Computed properties of Al4PN3 (R3m)

Al4PN3 was built from Al4PAs3 (R3m; itself made from AlAs by substitution) by replacing As by N.

How was it computed?
VASP relaxed the cell in PBEsol, with PBE PAW potentials (N, Al, P), a 520 eV cutoff, Gaussian smearing of 0.1 eV. A copy was also relaxed with the machine-learned potential PET-OMat-S.

Computing times, on virtual CPUs of a shared server
Method | k-points | One run
PBEsol (VASP) | 12×12×12 | 4 min on 1 CPU
PET-OMat-S | n/a | under 1 s on 1 CPU
One run is the wall time to compute the 8-atom cell from scratch, at fixed geometry with those k-points, plus any analysis of its bands, orbitals and charges, which differs between methods.

The formation energy's elemental references include orthorhombic P. The hardness isn't simulated, but is estimated as 0.151 times the shear modulus, by Teter's empirical rule. In tests on known covalent crystals, that was typically within 20% of the measured hardness, and at times 50% off. It leaves out the hardening of real samples by alloying, dopants and other defects.

Where are the atoms?
data_Al4PN3
_symmetry_space_group_name_H-M 'R3m'
_symmetry_Int_Tables_number 160
_cell_length_a 3.218
_cell_length_b 3.218
_cell_length_c 33.103
_cell_angle_alpha 90
_cell_angle_beta 90
_cell_angle_gamma 120
loop_
_atom_site_label
_atom_site_fract_x
_atom_site_fract_y
_atom_site_fract_z
Al1 0 0 0.9881
Al2 0 0 0.2466
Al3 0 0 0.5049
Al4 0 0 0.7638
P1 0 0 0.0593
N1 0 0 0.3043
N2 0 0 0.5623
N3 0 0 0.8207

What does the calculation predict?
Formation energy (eV/atom): PBEsol gives −1.030, PET-OMat-S gives −1.010
Volume per atom (Å³): PBEsol gives 12.37, PET-OMat-S gives 12.62
Bulk modulus (GPa): PBEsol gives 148, PET-OMat-S gives 140
Vickers hardness estimate (GPa): PBEsol gives 10.0, PET-OMat-S gives 11.9

It has no band gap in PBEsol.

What is known of its stability?
At 0 K, PBEsol finds no imaginary vibration at the zone centre.